Relaxed structures: FeAl

In FeAl, one Al atom in 16 was replaced by Ga or Cd. All runs used one cell of 32 atoms, in which the atoms and the lattice relaxed.

FeAl (Pm-3m), spin-polarized, relaxed in r2SCAN:
{"group": "Pm-3m", "cell": {"a": 2.851}, "sites": [["Al", "1b", 0.5, 0.5, 0.5], ["Fe", "1a", 0, 0, 0]]}

FeAl (Pm-3m), spin-polarized, relaxed in r2SCAN+rVV10:
{"group": "Pm-3m", "cell": {"a": 2.845}, "sites": [["Al", "1b", 0.5, 0.5, 0.5], ["Fe", "1a", 0, 0, 0]]}

FeAl (Pm-3m), spin-polarized, relaxed in HSE06:
{"group": "Pm-3m", "cell": {"a": 2.838}, "sites": [["Al", "1b", 0.5, 0.5, 0.5], ["Fe", "1a", 0, 0, 0]]}

FeAl (Pm-3m), spin-polarized, relaxed in HSEsol:
{"group": "Pm-3m", "cell": {"a": 2.817}, "sites": [["Al", "1b", 0.5, 0.5, 0.5], ["Fe", "1a", 0, 0, 0]]}

Ga substituting for Al in FeAl (Pm-3m), 1 in 16, spin-polarized, relaxed in r2SCAN (doubtful):
{"group": "Fm-3m", "cell": {"a": 11.538}, "sites": [["Al", "4b", 0, 0, 0.5], ["Al", "8c", 0.25, 0.25, 0.25], ["Al", "24d", 0, 0.25, 0.25], ["Al", "24e", 0, 0, 0.2643], ["Fe", "32f", 0.1214, 0.1214, 0.1214], ["Fe", "32f", 0.1277, 0.1277, 0.3723], ["Ga", "4a", 0, 0, 0]]}

Ga substituting for Al in FeAl (Pm-3m), 1 in 16, spin-polarized, relaxed in PBEsol:
{"group": "Fm-3m", "cell": {"a": 11.383}, "sites": [["Al", "4b", 0, 0, 0.5], ["Al", "8c", 0.25, 0.25, 0.25], ["Al", "24d", 0, 0.25, 0.25], ["Al", "24e", 0, 0, 0.2533], ["Fe", "32f", 0.1238, 0.1238, 0.1238], ["Fe", "32f", 0.1258, 0.1258, 0.3742], ["Ga", "4a", 0, 0, 0]]}

Ga substituting for Al in FeAl (Pm-3m), 1 in 16, spin-polarized, relaxed in r2SCAN+rVV10 (doubtful):
{"group": "Fm-3m", "cell": {"a": 11.507}, "sites": [["Al", "4b", 0, 0, 0.5], ["Al", "8c", 0.25, 0.25, 0.25], ["Al", "24d", 0, 0.25, 0.25], ["Al", "24e", 0, 0, 0.2641], ["Fe", "32f", 0.1214, 0.1214, 0.1214], ["Fe", "32f", 0.1276, 0.1276, 0.3724], ["Ga", "4a", 0, 0, 0]]}

Cd substituting for Al in FeAl (Pm-3m), 1 in 16, spin-polarized, relaxed in r2SCAN (doubtful):
{"group": "Fm-3m", "cell": {"a": 11.597}, "sites": [["Al", "4b", 0, 0, 0.5], ["Al", "8c", 0.25, 0.25, 0.25], ["Al", "24d", 0, 0.25, 0.25], ["Al", "24e", 0, 0, 0.2603], ["Cd", "4a", 0, 0, 0], ["Fe", "32f", 0.125, 0.125, 0.125], ["Fe", "32f", 0.1279, 0.1279, 0.3721]]}

Cd substituting for Al in FeAl (Pm-3m), 1 in 16, spin-polarized, relaxed in PBEsol:
{"group": "Fm-3m", "cell": {"a": 11.448}, "sites": [["Al", "4b", 0, 0, 0.5], ["Al", "8c", 0.25, 0.25, 0.25], ["Al", "24d", 0, 0.25, 0.25], ["Al", "24e", 0, 0, 0.2524], ["Cd", "4a", 0, 0, 0], ["Fe", "32f", 0.1259, 0.1259, 0.3741], ["Fe", "32f", 0.1276, 0.1276, 0.1276]]}

Cd substituting for Al in FeAl (Pm-3m), 1 in 16, spin-polarized, relaxed in r2SCAN+rVV10 (doubtful):
{"group": "Fm-3m", "cell": {"a": 11.783}, "sites": [["Al", "4b", 0, 0, 0.5], ["Al", "8c", 0.25, 0.25, 0.25], ["Al", "24d", 0, 0.25, 0.25], ["Al", "24e", 0, 0, 0.261], ["Cd", "4a", 0, 0, 0], ["Fe", "32f", 0.1277, 0.1277, 0.1277], ["Fe", "32f", 0.1284, 0.1284, 0.3716]]}
